Trigonal CuScOSe from first principles

CuScOSe was derived from CuAlOSe (P3m1; itself made from ZnSe by substitution) by replacing Al by Sc.

Method
r2SCAN: meta-GGA DFT (VASP), gave the structure
PBEsol: plane-wave DFT (VASP), relaxed for itself
SevenNet-0: machine-learned potential, relaxed for itself

Computing times, on virtual CPUs of a shared Intel Xeon server
Method | k-points | One run
r2SCAN (VASP) | 13×13×7 | 3.3 min on 2 CPUs
PBEsol (VASP) | 13×13×7 | 88 s on 1 CPU
rSCAN (VASP) | 13×13×7 | 8.3 min on 1 CPU
SevenNet-0 | n/a | under 1 s on 1 CPU
One run is the wall time to compute the 4-atom cell from scratch, at fixed geometry with those k-points, plus any analysis of its bands, orbitals and charges, which differs between methods.

A machine-learned potential finds that this structure, once disturbed, distorts and gains at least 197 meV per atom. The density of states is a broadened average over interpolated bands, and can be 20% or more from the value at the Fermi level itself.

Structure
The crystal is trigonal (P3m1). Its primitive cell in POSCAR format:
CuScOSe
1.0
3.7711 0 0
-1.8855 3.2658 0
0 0 6.0206
O Sc Cu Se
1 1 1 1
Direct
0.6667 0.3333 0.8882
0.6667 0.3333 0.5759
0.3333 0.6667 0.9387
0.3333 0.6667 0.3472

Stability
At 0 K, SevenNet-0 finds it unstable, with imaginary vibration at the zone centre (down to 112i cm⁻¹).

Properties
Property | r2SCAN | PBEsol | SevenNet-0
Band gap (eV) | 0.20 | 0.00 | n/a
Formation energy (eV/atom) | −1.387 | −1.237 | −1.168
Volume per atom (Å³) | 18.54 | 17.71 | 19.02
Density of states at E_F (states/eV per atom) | n/a | 0.13 | n/a

The r2SCAN gap is so narrow that the bands may be crossed or inverted.